Trigonal CsSbTe2 from first principles

This crystal was derived from NaSbTe2 (R3m) by replacing Na by Cs.

r2SCAN: meta-GGA DFT (VASP), gave the structure
HSE06: hybrid DFT (VASP), at the r2SCAN geometry
PBEsol: plane-wave DFT (VASP), relaxed for itself

Computing times, on virtual CPUs of a shared AMD EPYC server
Method | k-points | One run
r2SCAN (VASP) | 7×7×7 | 2.3 min on 1 CPU
PBEsol (VASP) | 7×7×7 | 44 s on 1 CPU
OFR2 (VASP) | 7×7×7 | 2.4 min on 1 CPU
Hartree-Fock (VASP) | 4×4×4 | 8.5 min on 4 CPUs
HSE06 (VASP) | 4×4×4 | 4.3 min on 4 CPUs
One run is the wall time to compute the 4-atom cell from scratch, at fixed geometry with those k-points, plus any analysis of its bands, orbitals and charges, which differs between methods.

Spin-orbit coupling is left out of the properties listed below, though the crystal holds Sb and Te.

data_CsSbTe2
_symmetry_space_group_name_H-M 'R3m'
_symmetry_Int_Tables_number 160
_cell_length_a 4.532
_cell_length_b 4.532
_cell_length_c 26.93
_cell_angle_alpha 90
_cell_angle_beta 90
_cell_angle_gamma 120
loop_
_atom_site_label
_atom_site_fract_x
_atom_site_fract_y
_atom_site_fract_z
Cs1 0 0 0.0005
Sb1 0 0 0.1677
Te1 0 0 0.5638
Te2 0 0 0.7715

Cs has 6 Te at 3.82 to 3.84 Å; Sb has 6 Te at 3.11 to 3.12 Å.

At 0 K, r2SCAN finds no imaginary vibration at the zone centre.

Property | Method and value
Band gap (eV) | r2SCAN gives 0.90, HSE06 gives 1.12, PBEsol gives 0.67
Formation energy (eV/atom) | r2SCAN gives −0.611, PBEsol gives −0.515
Volume per atom (Å³) | r2SCAN gives 39.93, PBEsol gives 38.23
Bulk modulus (GPa) | PBEsol gives 28
Harmonic-mean electron mass (m_e) | r2SCAN gives 0.164, PBEsol gives 0.137
Shear modulus (GPa) | PBEsol gives 14

In r2SCAN the gap is indirect; the valence edge is mainly Te p; the conduction edge is mainly Sb p and Te s. Hartree-Fock typically makes a semiconductor's gap 5.9 eV too wide. Hartree-Fock in the program VASP disagrees on the band gap, giving 5.61 eV.